AgCuNiSn (Pmn21)

The starting structure is that of Cu3Sn (Pmmn), with 1/3 of the Cu replaced by Ag and 1/3 of the Cu replaced by Ni in one ordered arrangement.

Method
The geometry is from PBEsol (VASP, 500 eV cutoff) under symmetry constraints. Values from the machine-learned potential SevenNet-l3i5 follow a separate relaxation.

Computing times, on virtual CPUs of a shared server
Method | k-points | One run
PBEsol (VASP) | 9×8×7 | 3.8 min on 2 CPUs
SevenNet-l3i5 | n/a | under 1 s on 1 CPU
One run is the wall time to compute the 8-atom cell from scratch, at fixed geometry with those k-points, plus any analysis of its bands, orbitals and charges, which differs between methods.

The density of states is a broadened average over interpolated bands, and can be 20% or more from the value at the Fermi level itself. The properties listed below are for a state with no moment on Ni.

Structure
The crystal is orthorhombic (Pmn21). Its primitive cell in extended XYZ format, in Å:
8
Lattice="4.3359 0 0 0 5.0038 0 0 0 5.463" pbc="T T T"
Ni 0 3.977 1.397
Ni 2.168 1.027 4.129
Cu 2.168 3.434 5.422
Cu 0 1.57 2.69
Ag 2.168 0.637 1.386
Ag 0 4.366 4.118
Sn 2.168 3.221 2.721
Sn 0 1.783 5.452

Properties
Property | Method and value
Formation energy (eV/atom) | PBEsol gives −0.018, SevenNet-l3i5 gives −0.018
Volume per atom (Å³) | PBEsol gives 14.82, SevenNet-l3i5 gives 15.62
Bulk modulus (GPa) | SevenNet-l3i5 gives 109
Density of states at E_F (states/eV per atom) | PBEsol gives 0.42

It has no band gap in PBEsol.

Stability
At 0 K, SevenNet-l3i5 finds a vibration that is very soft or unstable.